Relaxed structures: MgCdTe2

In strained MgCdTe2, one Te atom in 14 (next to 3 Cd and 1 Mg) was replaced by P or As. All runs used one cell of 28 atoms, in which the atoms and the lattice normal to the strained plane relaxed.

MgCdTe2 (R3m), under +0.75% of biaxial strain in the (0001) plane ({111} on the underlying cubic axes), relaxed in PBEsol (VASP):
{"group": "R3m", "cell": {"a": 4.613, "c": 22.196}, "sites": [["Cd", "3a", 0, 0, 0.9999], ["Mg", "3a", 0, 0, 0.4988], ["Te", "3a", 0, 0, 0.1268], ["Te", "3a", 0, 0, 0.6245]]}

MgCdTe2 (R3m), under +0.75% of biaxial strain in the (0001) plane ({111} on the underlying cubic axes), relaxed in r2SCAN (VASP):
{"group": "R3m", "cell": {"a": 4.613, "c": 22.493}, "sites": [["Cd", "3a", 0, 0, 0.0005], ["Mg", "3a", 0, 0, 0.4991], ["Te", "3a", 0, 0, 0.1269], ["Te", "3a", 0, 0, 0.6235]]}

MgCdTe2 (R3m), under +0.75% of biaxial strain in the (0001) plane ({111} on the underlying cubic axes), relaxed in RPBE (SIESTA):
{"group": "R3m", "cell": {"a": 4.613, "c": 23.536}, "sites": [["Cd", "3a", 0, 0, 0.002], ["Mg", "3a", 0, 0, 0.5004], ["Te", "3a", 0, 0, 0.1255], ["Te", "3a", 0, 0, 0.6221]]}

P substituting for Te (next to 3 Cd and 1 Mg) in MgCdTe2 (R3m), under +0.75% of biaxial strain in the (0001) plane ({111} on the underlying cubic axes), 1 in 14, relaxed in PBEsol (VASP):
{"group": "R3", "cell": {"a": 12.204, "c": 21.903}, "sites": [["Cd", "3a", 0, 0, 0.143], ["Cd", "9b", 0.0488, 0.2381, 0.8101], ["Cd", "9b", 0.1648, 0.7081, 0.1467], ["Mg", "3a", 0, 0, 0.6349], ["Mg", "9b", 0.0468, 0.2374, 0.3107], ["Mg", "9b", 0.1412, 0.7146, 0.6451], ["P", "3a", 0, 0, 0.5206], ["Te", "3a", 0, 0, 0.0147], ["Te", "9b", 0.0465, 0.2353, 0.6816], ["Te", "9b", 0.0528, 0.2425, 0.1831], ["Te", "9b", 0.1397, 0.7167, 0.5174], ["Te", "9b", 0.1436, 0.7136, 0.0176]]}

P substituting for Te (next to 3 Cd and 1 Mg) in MgCdTe2 (R3m), under +0.75% of biaxial strain in the (0001) plane ({111} on the underlying cubic axes), 1 in 14, relaxed in r2SCAN (VASP):
{"group": "R3", "cell": {"a": 12.204, "c": 22.201}, "sites": [["Cd", "3a", 0, 0, 0.1424], ["Cd", "9b", 0.049, 0.2381, 0.8092], ["Cd", "9b", 0.165, 0.7081, 0.1463], ["Mg", "3a", 0, 0, 0.6344], ["Mg", "9b", 0.0469, 0.2373, 0.3105], ["Mg", "9b", 0.1412, 0.7143, 0.6448], ["P", "3a", 0, 0, 0.5214], ["Te", "3a", 0, 0, 0.0147], ["Te", "9b", 0.0466, 0.2354, 0.6813], ["Te", "9b", 0.0525, 0.2423, 0.1843], ["Te", "9b", 0.14, 0.7166, 0.5184], ["Te", "9b", 0.1437, 0.7137, 0.0175]]}

P substituting for Te (next to 3 Cd and 1 Mg) in MgCdTe2 (R3m), under +0.75% of biaxial strain in the (0001) plane ({111} on the underlying cubic axes), 1 in 14, relaxed in RPBE (SIESTA):
{"group": "R3", "cell": {"a": 12.204, "c": 23.33}, "sites": [["Cd", "3a", 0, 0, 0.1401], ["Cd", "9b", 0.0487, 0.2381, 0.8071], ["Cd", "9b", 0.1662, 0.7078, 0.1444], ["Mg", "3a", 0, 0, 0.6327], ["Mg", "9b", 0.0465, 0.2367, 0.3094], ["Mg", "9b", 0.1414, 0.715, 0.6435], ["P", "3a", 0, 0, 0.5228], ["Te", "3a", 0, 0, 0.0163], ["Te", "9b", 0.046, 0.2344, 0.6828], ["Te", "9b", 0.0528, 0.2424, 0.1862], ["Te", "9b", 0.1397, 0.7164, 0.5203], ["Te", "9b", 0.1432, 0.7136, 0.0191]]}

As substituting for Te (next to 3 Cd and 1 Mg) in MgCdTe2 (R3m), under +0.75% of biaxial strain in the (0001) plane ({111} on the underlying cubic axes), 1 in 14, relaxed in PBEsol (VASP):
{"group": "R3", "cell": {"a": 12.204, "c": 22.008}, "sites": [["As", "3a", 0, 0, 0.5215], ["Cd", "3a", 0, 0, 0.1427], ["Cd", "9b", 0.0485, 0.2385, 0.8103], ["Cd", "9b", 0.1598, 0.7094, 0.1452], ["Mg", "3a", 0, 0, 0.6388], ["Mg", "9b", 0.0472, 0.2376, 0.3106], ["Mg", "9b", 0.1419, 0.7148, 0.6446], ["Te", "3a", 0, 0, 0.015], ["Te", "9b", 0.0468, 0.2367, 0.6824], ["Te", "9b", 0.0519, 0.2413, 0.1835], ["Te", "9b", 0.1405, 0.7161, 0.5175], ["Te", "9b", 0.1432, 0.7139, 0.0167]]}

As substituting for Te (next to 3 Cd and 1 Mg) in MgCdTe2 (R3m), under +0.75% of biaxial strain in the (0001) plane ({111} on the underlying cubic axes), 1 in 14, relaxed in r2SCAN (VASP):
{"group": "R3", "cell": {"a": 12.204, "c": 22.303}, "sites": [["As", "3a", 0, 0, 0.5221], ["Cd", "3a", 0, 0, 0.1421], ["Cd", "9b", 0.0487, 0.2385, 0.8094], ["Cd", "9b", 0.1603, 0.7094, 0.1448], ["Mg", "3a", 0, 0, 0.6381], ["Mg", "9b", 0.0472, 0.2376, 0.3104], ["Mg", "9b", 0.1418, 0.7146, 0.6444], ["Te", "3a", 0, 0, 0.0149], ["Te", "9b", 0.0469, 0.2366, 0.6821], ["Te", "9b", 0.0517, 0.2412, 0.1846], ["Te", "9b", 0.1407, 0.7161, 0.5185], ["Te", "9b", 0.1434, 0.714, 0.0167]]}

As substituting for Te (next to 3 Cd and 1 Mg) in MgCdTe2 (R3m), under +0.75% of biaxial strain in the (0001) plane ({111} on the underlying cubic axes), 1 in 14, relaxed in RPBE (SIESTA):
{"group": "R3", "cell": {"a": 12.204, "c": 23.457}, "sites": [["As", "3a", 0, 0, 0.5243], ["Cd", "3a", 0, 0, 0.14], ["Cd", "9b", 0.0489, 0.2392, 0.8076], ["Cd", "9b", 0.1607, 0.7087, 0.1425], ["Mg", "3a", 0, 0, 0.6376], ["Mg", "9b", 0.047, 0.2372, 0.3091], ["Mg", "9b", 0.1424, 0.7154, 0.6429], ["Te", "3a", 0, 0, 0.0165], ["Te", "9b", 0.0466, 0.2366, 0.6839], ["Te", "9b", 0.0526, 0.2415, 0.1864], ["Te", "9b", 0.1409, 0.7163, 0.5203], ["Te", "9b", 0.1429, 0.714, 0.0179]]}
